Orthorhombic Mn2Co2Pt2AlGa from first principles

Mn2Co2Pt2AlGa was derived from MnCoPtAl (F-43m) by making a 2 + 2 superlattice of Al and Ga (110) planes.

How was it computed?
VASP relaxed the cell in PBEsol, with PBE PAW potentials (Al, Mn_pv, Co, Ga_d, Pt), a 500 eV cutoff, Gaussian smearing of 0.1 eV. That geometry also served for r2SCAN (VASP). A copy was also relaxed with the machine-learned potential PET-OMat-S.

Computing times, on virtual CPUs of a shared Intel Xeon server
Method | k-points | One run
PBEsol (VASP) | 7×5×4 | not given
r2SCAN (VASP) | 7×5×4 | not given
PET-OMat-S | n/a | under 1 s on 1 CPU
PBEsol+DMFT (w2dynamics) | 8×6×4 | 17 min on 16 CPUs
One run is the wall time to compute the 16-atom cell from scratch, at fixed geometry with those k-points, plus any analysis of its bands, orbitals and charges, which differs between methods. DMFT's k-points and times are for primitive cells, which can have fewer atoms, and one run covers its bands and all the iterations of its loop.

The formation energy's elemental references include antiferromagnetic fcc Mn. The spins were started parallel, and another order may lie lower.

Where are the atoms?
The crystal is orthorhombic (Pmn21). Its primitive cell in extended XYZ format, in Å:
16
Lattice="0 -4.1807 0 -5.9214 0 0 0 0 -8.3691" pbc="T T T"
Ga -2.956 0 -8.368
Ga -5.917 -2.09 -6.278
Al -2.962 0 -4.182
Al -0.001 -2.09 -2.094
Mn -0.005 0 -0.002
Mn -5.919 0 -4.181
Mn -2.958 -2.09 -2.096
Mn -2.965 -2.09 -6.275
Co -1.482 -2.09 -0.004
Co -1.478 -2.09 -4.183
Co -4.439 0 -2.093
Co -4.442 0 -6.273
Pt -4.451 -2.09 -0.017
Pt -4.433 -2.09 -4.172
Pt -1.473 0 -2.105
Pt -1.49 0 -6.26

What is known of its stability?
At 0 K, PET-OMat-S finds no imaginary vibration in a supercell of 64 atoms.

What does the calculation predict?
Formation energy (eV/atom): PBEsol gives −0.437, PET-OMat-S gives −0.470
Spin moment per atom (μB): PBEsol gives 1.25, r2SCAN gives 1.26
Volume per atom (Å³): PBEsol gives 12.95, PET-OMat-S gives 13.43
Bulk modulus (GPa): PET-OMat-S gives 171

It has no band gap in PBEsol, and the states at the Fermi level are mainly Co d and Mn d. Dynamical mean-field theory (PBEsol+DMFT in w2dynamics; U = 7.3 eV and J = 0.88 eV on Co d; U = 6 eV and J = 0.76 eV on Mn d) describes the paramagnet at 600 K. Such results depend on U and J. The paramagnet is a bad metal, in which d electrons of Mn scatter too strongly to form quasiparticles, so it has no mass enhancement. It has unscreened d moments of up to 3.7 μB.